Relaxed structures: In2Ga4SeS5

One point defect at a time was put into a sheet of In2Ga4SeS5: S vacancy (site 1 of 5); Ga vacancy (site 3 of 4). The perfect cell has 36 atoms. Its lattice was held, and the atoms relaxed.

A sheet of In2Ga4SeS5, relaxed in r2SCAN:
36
Lattice="11.1352 0 0 -5.5676 9.6573 0 0 0 18.1604" pbc="T T F"
Se 0 4.301 6.485
Se 3.712 4.301 6.485
Se 7.423 4.301 6.485
S -1.856 7.657 6.819
S 1.856 7.657 6.819
S 5.568 7.657 6.819
S 1.856 0.942 6.953
S 5.568 0.942 6.953
S 9.279 0.942 6.953
In -1.856 3.234 7.963
In 1.856 3.234 7.963
In 5.568 3.234 7.963
In -3.712 6.451 7.974
In 0 6.451 7.974
In 3.712 6.451 7.974
Ga -1.856 9.631 7.992
Ga 1.856 9.631 7.992
Ga 5.568 9.631 7.992
Ga -1.856 9.642 10.447
Ga 1.856 9.642 10.447
Ga 5.568 9.642 10.447
Ga -1.856 3.243 10.573
Ga 1.856 3.243 10.573
Ga 5.568 3.243 10.573
Ga 0 6.417 10.591
Ga 3.712 6.417 10.591
Ga 7.423 6.417 10.591
S 0 2.121 11.523
S 3.712 2.121 11.523
S 7.423 2.121 11.523
S -3.712 8.598 11.507
S 0 8.598 11.507
S 3.712 8.598 11.507
S -1.856 5.364 11.629
S 1.856 5.364 11.629
S 5.568 5.364 11.629

A sheet of In2Ga4SeS5, relaxed in r2SCAN+D3(BJ)-ATM:
36
Lattice="11.0959 0 0 -5.5479 9.6174 0 0 0 18.1604" pbc="T T F"
Se 0 4.282 6.484
Se 3.699 4.282 6.484
Se 7.397 4.282 6.484
S -1.849 7.623 6.818
S 1.849 7.623 6.818
S 5.548 7.623 6.818
S 1.849 0.939 6.951
S 5.548 0.939 6.951
S 9.247 0.939 6.951
In -1.849 3.222 7.967
In 1.849 3.222 7.967
In 5.548 3.222 7.967
In -3.699 6.421 7.979
In 0 6.421 7.979
In 3.699 6.421 7.979
Ga -1.849 9.591 7.992
Ga 1.849 9.591 7.992
Ga 5.548 9.591 7.992
Ga -1.849 9.603 10.442
Ga 1.849 9.603 10.442
Ga 5.548 9.603 10.442
Ga -1.849 3.231 10.571
Ga 1.849 3.231 10.571
Ga 5.548 3.231 10.571
Ga 0 6.391 10.589
Ga 3.699 6.391 10.589
Ga 7.397 6.391 10.589
S 0 2.111 11.523
S 3.699 2.111 11.523
S 7.397 2.111 11.523
S -3.699 8.564 11.506
S 0 8.564 11.506
S 3.699 8.564 11.506
S -1.849 5.343 11.631
S 1.849 5.343 11.631
S 5.548 5.343 11.631

A neutral S vacancy (site 1 of 5) in a sheet of In2Ga4SeS5, 36-atom cell, relaxed in r2SCAN:
35
Lattice="11.1352 0 0 -5.5676 9.6573 0 0 0 18.1604" pbc="T T F"
Se 0 4.283 6.497
Se 3.712 4.289 6.479
Se 7.423 4.289 6.479
S -1.857 7.618 6.76
S 1.857 7.618 6.76
S 5.568 7.661 6.819
S 5.568 0.935 6.921
S 1.868 0.937 7.036
S 9.267 0.937 7.036
Ga -1.814 9.566 7.94
Ga 1.814 9.566 7.94
In 5.568 3.229 7.959
In -1.862 3.259 7.989
In 1.862 3.259 7.989
In -3.708 6.446 7.968
In 0 6.447 8.007
In 3.708 6.446 7.968
Ga 5.568 9.605 8.03
Ga -1.815 9.561 10.424
Ga 1.815 9.561 10.424
Ga 0 0 10.477
Ga 5.568 3.208 10.565
Ga -1.842 3.292 10.596
Ga 1.842 3.292 10.596
Ga 3.701 6.401 10.588
Ga 7.434 6.401 10.588
Ga 0 6.795 10.646
S 0 2.139 11.537
S 3.724 2.059 11.485
S 7.411 2.059 11.485
S -3.685 8.588 11.503
S 3.685 8.588 11.503
S 5.568 5.34 11.608
S -1.827 5.437 11.611
S 1.827 5.437 11.611

A neutral S vacancy (site 1 of 5) in a sheet of In2Ga4SeS5, 36-atom cell, relaxed in PBE:
35
Lattice="11.2652 0 0 -5.6326 9.7496 0 0 0 18.1604" pbc="T T F"
Se 3.756 4.326 6.447
Se 7.509 4.326 6.447
Se 0 4.313 6.452
S -1.876 7.677 6.731
S 1.876 7.677 6.731
S 5.633 7.731 6.8
S 5.633 0.939 6.897
S 1.891 0.941 7.026
S 9.374 0.941 7.026
In 5.633 3.259 7.942
Ga -1.831 9.643 7.916
Ga 1.831 9.643 7.916
In -1.88 3.294 7.97
In 1.88 3.294 7.97
In -3.749 6.505 7.953
In 0 6.489 8.011
In 3.749 6.505 7.953
Ga 5.633 9.69 8.028
Ga -1.861 9.662 10.434
Ga 1.86 9.662 10.434
Ga 0 0.005 10.5
Ga 5.633 3.237 10.575
Ga -1.862 3.339 10.607
Ga 1.862 3.339 10.607
Ga 3.741 6.459 10.602
Ga 7.524 6.459 10.602
Ga 0 6.906 10.686
S 3.766 2.082 11.506
S 7.499 2.082 11.506
S -3.732 8.67 11.535
S 3.732 8.67 11.535
S 0 2.17 11.561
S 5.633 5.39 11.631
S -1.853 5.493 11.644
S 1.853 5.493 11.644

A neutral S vacancy (site 1 of 5) in a sheet of In2Ga4SeS5, 36-atom cell, relaxed in r2SCAN+D3(BJ)-ATM:
35
Lattice="11.0959 0 0 -5.5479 9.6174 0 0 0 18.1604" pbc="T T F"
Se 0 4.267 6.503
Se 3.698 4.27 6.476
Se 7.398 4.27 6.476
S -1.851 7.586 6.756
S 1.851 7.586 6.756
S 5.548 7.629 6.816
S 5.548 0.933 6.916
S 1.862 0.933 7.039
S 9.233 0.933 7.039
Ga -1.804 9.527 7.945
Ga 1.804 9.527 7.945
In -1.858 3.248 7.996
In 1.858 3.248 7.996
In 5.548 3.217 7.962
In -3.695 6.418 7.97
In 0 6.426 8.008
In 3.695 6.418 7.97
Ga 5.548 9.564 8.033
Ga -1.787 9.512 10.425
Ga 1.787 9.512 10.425
Ga -5.548 9.616 10.474
Ga 5.548 3.197 10.562
Ga -1.837 3.277 10.596
Ga 1.837 3.277 10.596
Ga 3.688 6.376 10.584
Ga 7.408 6.376 10.584
Ga 0 6.77 10.64
S 3.714 2.049 11.484
S 7.382 2.049 11.484
S 0 2.129 11.538
S -3.667 8.553 11.5
S 3.667 8.553 11.5
S 5.548 5.32 11.609
S -1.818 5.419 11.611
S 1.818 5.419 11.611

A neutral Ga vacancy (site 3 of 4) in a sheet of In2Ga4SeS5, 36-atom cell, relaxed in r2SCAN:
35
Lattice="11.1352 0 0 -5.5676 9.6573 0 0 0 18.1604" pbc="T T F"
Se -0.017 4.288 6.366
Se 7.44 4.288 6.366
Se 3.712 4.326 6.51
S 1.848 7.665 6.866
S 5.575 7.665 6.866
S 9.279 0.949 6.968
S 2.041 0.869 7.624
S 5.382 0.869 7.624
S -1.856 7.851 7.554
In -1.856 3.269 7.918
In 1.805 3.324 7.971
In 5.618 3.324 7.971
In 0.054 6.34 8.003
In 7.369 6.34 8.003
In 3.712 6.461 8.037
Ga 1.89 9.623 8.052
Ga 5.533 9.623 8.052
Ga -1.856 9.579 9.281
Ga -1.856 3.26 10.543
Ga 1.885 9.625 10.491
Ga 5.538 9.625 10.491
Ga 1.865 3.32 10.57
Ga 5.559 3.32 10.57
Ga 0.055 6.354 10.6
Ga 7.368 6.354 10.6
Ga 3.712 6.407 10.675
S -3.553 8.646 11.044
S -0.159 8.646 11.044
S 3.712 1.994 11.058
S 0.006 2.136 11.471
S 7.418 2.136 11.471
S -1.856 5.357 11.61
S 3.712 8.587 11.596
S 1.879 5.374 11.754
S 5.544 5.374 11.754

A neutral Ga vacancy (site 3 of 4) in a sheet of In2Ga4SeS5, 36-atom cell, relaxed in PBE:
35
Lattice="11.2652 0 0 -5.6326 9.7496 0 0 0 18.1604" pbc="T T F"
Se -0.019 4.329 6.338
Se 7.53 4.329 6.338
Se 3.755 4.359 6.47
S 1.87 7.734 6.846
S 5.64 7.734 6.846
S 9.388 0.954 6.964
S -1.878 7.94 7.527
S 2.076 0.87 7.589
S 5.434 0.87 7.589
In -1.878 3.303 7.909
In 1.828 3.347 7.949
In 5.682 3.347 7.949
In 0.044 6.407 7.988
In 7.466 6.407 7.988
In 3.755 6.512 8.014
Ga 1.898 9.715 8.04
Ga 5.612 9.715 8.04
Ga -1.878 9.672 9.293
Ga 1.894 9.722 10.51
Ga 5.616 9.722 10.51
Ga -1.878 3.296 10.562
Ga 1.891 3.35 10.577
Ga 5.619 3.35 10.577
Ga 0.053 6.418 10.613
Ga 7.457 6.418 10.613
Ga 3.755 6.464 10.679
S 3.755 2.008 11.089
S -3.585 8.733 11.082
S -0.17 8.733 11.082
S 0.007 2.162 11.5
S 7.503 2.162 11.5
S -1.878 5.411 11.646
S 3.755 8.671 11.604
S 1.903 5.427 11.776
S 5.607 5.427 11.776

A neutral Ga vacancy (site 3 of 4) in a sheet of In2Ga4SeS5, 36-atom cell, relaxed in r2SCAN+D3(BJ)-ATM:
35
Lattice="11.0959 0 0 -5.5479 9.6174 0 0 0 18.1604" pbc="T T F"
Se -0.019 4.274 6.361
Se 7.416 4.274 6.361
Se 3.699 4.309 6.514
S 9.247 0.947 6.949
S 1.843 7.634 6.861
S 5.554 7.634 6.861
S 2.033 0.863 7.631
S 5.364 0.863 7.631
S -1.849 7.824 7.572
In -1.849 3.254 7.917
In 1.794 3.311 7.968
In 5.603 3.311 7.968
In 0.059 6.314 8.006
In 7.338 6.314 8.006
In 3.699 6.439 8.044
Ga 1.894 9.584 8.055
Ga 5.503 9.584 8.055
Ga -1.849 9.551 9.298
Ga -1.849 3.245 10.536
Ga 1.89 9.579 10.485
Ga 5.508 9.579 10.485
Ga 1.85 3.305 10.565
Ga 5.547 3.305 10.565
Ga 0.057 6.33 10.6
Ga 7.34 6.33 10.6
Ga 3.699 6.383 10.677
S 3.699 1.977 11.042
S -3.544 8.613 11.047
S -0.155 8.613 11.047
S 0.003 2.125 11.471
S 7.394 2.125 11.471
S -1.849 5.335 11.605
S 3.699 8.548 11.614
S 1.873 5.348 11.755
S 5.524 5.348 11.755
